Relaxed structures: ZrMnGe

Films of ZrMnGe with (010) faces were cut to different thicknesses. Each has the bulk's composition, and bare surfaces. The in-plane lattice was held at the bulk's, and all atoms relaxed.

ZrMnGe (Pnma), spin-polarized, relaxed in PBEsol (GPAW):
{"group": "Pnma", "cell": {"a": 6.607, "b": 3.702, "c": 7.704}, "sites": [["Ge", "4c", 0.2332, 0.75, 0.623], ["Mn", "4c", 0.136, 0.25, 0.4355], ["Zr", "4c", 0.031, 0.25, 0.8189]]}

The (010) surface of ZrMnGe (Pnma), 3.7 Å film, spin-polarized, relaxed in PBEsol (GPAW):
12
Lattice="7.7035 0 0 0 6.6067 0 0 0 14.8518" pbc="T T F"
Mn 3.093 1.297 6.291
Ge 0.432 1.972 6.327
Mn 0.758 4.6 6.291
Ge 3.419 5.275 6.327
Zr 5.429 3.301 6.83
Zr 6.126 6.604 6.83
Zr 1.577 0.002 8.022
Zr 2.275 3.306 8.022
Ge 4.284 1.332 8.525
Ge 7.271 4.635 8.525
Mn 6.945 2.007 8.561
Mn 4.61 5.31 8.561

The (010) surface of ZrMnGe (Pnma), 5.6 Å film, spin-polarized, relaxed in PBEsol (GPAW):
18
Lattice="7.7035 0 0 0 6.6067 0 0 0 16.7035" pbc="T T F"
Ge 0.815 1.752 6.421
Ge 3.037 5.055 6.421
Mn 3.26 0.914 6.544
Mn 0.592 4.218 6.544
Zr 6.234 0.205 6.627
Zr 5.322 3.509 6.627
Ge 4.725 1.554 8.352
Mn 7.094 2.359 8.352
Zr 2.436 3.119 8.352
Ge 6.83 4.857 8.352
Mn 4.462 5.663 8.352
Zr 1.416 6.422 8.352
Zr 6.234 0.205 10.076
Zr 5.322 3.509 10.076
Mn 3.26 0.914 10.16
Mn 0.592 4.218 10.16
Ge 0.815 1.752 10.283
Ge 3.037 5.055 10.283

The (010) surface of ZrMnGe (Pnma), 7.4 Å film, spin-polarized, relaxed in PBEsol (GPAW):
24
Lattice="7.7035 0 0 0 6.6067 0 0 0 18.5553" pbc="T T F"
Ge 0.949 1.734 6.368
Ge 2.902 5.038 6.368
Mn 3.364 0.847 6.529
Mn 0.488 4.151 6.529
Zr 6.336 0.254 6.701
Zr 5.219 3.558 6.701
Mn 7.131 2.34 8.246
Mn 4.424 5.644 8.246
Zr 2.438 3.104 8.318
Zr 1.414 6.408 8.318
Ge 4.722 1.52 8.44
Ge 6.833 4.823 8.44
Ge 0.87 1.783 10.115
Ge 2.982 5.087 10.115
Zr 6.29 0.199 10.237
Zr 5.266 3.503 10.237
Mn 3.279 0.963 10.309
Mn 0.573 4.266 10.309
Zr 2.485 3.049 11.854
Zr 1.367 6.352 11.854
Mn 7.216 2.456 12.026
Mn 4.339 5.759 12.026
Ge 4.801 1.569 12.188
Ge 6.754 4.872 12.188
